Relaxed structures: Ti3Fe4Ga

One point defect at a time was put into Ti3Fe4Ga: Ti vacancy (14-fold site); Fe vacancy (14-fold site); Fe vacancy (8-fold site). The perfect cell has 32 atoms. Its lattice was held, and the atoms relaxed.

A neutral Ti vacancy (14-fold site) in Ti3Fe4Ga (P4/mmm), 32-atom cell, spin-polarized, relaxed in PBEsol:
{"group": "I4mm", "cell": {"a": 5.829, "c": 22.927}, "sites": [["Fe", "8c", 0.2421, 0.2421, 0.1869], ["Fe", "8c", 0.248, 0.248, 0.5639], ["Fe", "8c", 0.2488, 0.2488, 0.9375], ["Fe", "8c", 0.2496, 0.2496, 0.8111], ["Ga", "2a", 0, 0, 0.2506], ["Ga", "2a", 0, 0, 0.7494], ["Ga", "4b", 0, 0.5, 0.2497], ["Ti", "2a", 0, 0, 0.0052], ["Ti", "2a", 0, 0, 0.3725], ["Ti", "2a", 0, 0, 0.5009], ["Ti", "2a", 0, 0, 0.6273], ["Ti", "2a", 0, 0, 0.8731], ["Ti", "4b", 0, 0.5, 0], ["Ti", "4b", 0, 0.5, 0.126], ["Ti", "4b", 0, 0.5, 0.3718]]}
